Magnetic moments of V2O3F (C2/m)

The starting structure is Materials Project mp-780623.

Method
VASP relaxed the atoms and the lattice in PBE+U, with PBE PAW potentials (O, F, V_pv), a 520 eV cutoff, Gaussian smearing of 0.05 eV, U = 3.25 eV on V d and 4×4×3 k-points along the computed cell's own vectors. r2SCAN was run once at that geometry, with no U, from the same starting spins. The spins are collinear and spin–orbit coupling is left out, so no moment has an orbital part. An atom's moment is the part within a sphere round it, so the atoms' moments needn't add up to the cell's. In a test, such moments on V to Ni lay typically 0.2 to 0.4 μB from measured ordered moments. In a test, a search of spin orders like the one below ended with antiparallel spins for three in four known antiferromagnets, and with parallel ones for seven in eight ferromagnets.

Computing times, on virtual CPUs of a shared server
Method | k-points | Work | Runs | Total CPU time
PBE+U (VASP) | 4×4×3 | 1 cell of 24 atoms, relaxed | 4 | 5.2 h
r2SCAN (VASP) | 4×4×3 | 1 cell of 24 atoms, fixed geometry | 1 | 2.2 h
A total includes any relaxation, mostly from another method's geometry, and further runs for band edges, spin states, other properties or references, whose cells and meshes can differ.

The PBE+U formation energy is against the pure elements, each relaxed by the same method but with no U on V. It includes the fitted corrections of Wang et al. (2021) that the Materials Project uses: −0.687 eV for each O, −0.462 eV for each F and −1.700 eV for each V. In a test on known compounds, such values lay typically 0.05 eV per atom from measured enthalpies, and over 0.18 in one case of ten. It doesn't show whether the crystal is stable against other compounds.

Structure
The crystal is monoclinic (C2/m). Its 24-atom cell in fractional coordinates:
a, b, c = 5.558, 5.558, 8.991 Å; α, β, γ = 91.77°, 91.77°, 71.89°
O 0.4542 0.0675 0.7585
O 0.4652 0.4652 0.2778
O 0.9843 0.9843 0.7711
O 0.7298 0.7298 0.516
O 0.2702 0.2702 0.484
O 0.0157 0.0157 0.2289
O 0.5348 0.5348 0.7222
O 0.0675 0.4542 0.7585
O 0.5458 0.9325 0.2415
O 0.3066 0.6934 0
O 0.9325 0.5458 0.2415
O 0.6934 0.3066 0
F 0.8042 0.1958 0.5
F 0.1958 0.8042 0.5
F 0.2278 0.2278 0.0271
F 0.7722 0.7722 0.9729
V 0.8529 0.8529 0.3525
V 0.1471 0.1471 0.6475
V 0.5 0.5 0.5
V 0.763 0.763 0.7392
V 0 0 0
V 0.4011 0.4011 0.8636
V 0.5989 0.5989 0.1364
V 0.237 0.237 0.2608

Spin moments in μB, in the same order of atoms:
PBE+U: −0.05 −0.08 −0.07 −0.07 −0.07 −0.07 −0.08 −0.05 −0.05 −0.05 −0.05 −0.05 −0.01 −0.01 0.00 0.00 1.18 1.18 1.87 1.87 1.91 1.18 1.18 1.87
r2SCAN: −0.06 −0.09 −0.09 −0.10 −0.10 −0.09 −0.09 −0.06 −0.06 −0.08 −0.06 −0.08 0.00 0.00 0.01 0.01 1.26 1.26 1.82 1.76 1.84 1.27 1.27 1.76

Results
Property | Method and value
Net spin moment of the 24-atom cell | PBE+U gives 12.00 μB, r2SCAN gives 12.00 μB
Formation energy | PBE+U gives −2.669 eV/atom
Volume | PBE+U gives 10.99 Å³ per atom

In PBE+U the state given has parallel spins, and a gap at the computed k-points. Its spins started with sizes of 3 μB on V. The crystal was first relaxed from a start with parallel spins, and two other patterns of signs were then tried at that geometry. The first state is the one given. The nearest other had antiparallel spins that cancel, and lay 19 meV per atom of V above it. An order that wasn't tried may lie lower. The relaxation kept the symmetry of the atoms and their starting spins. Any distortions of under 0.02 Å were then averaged out.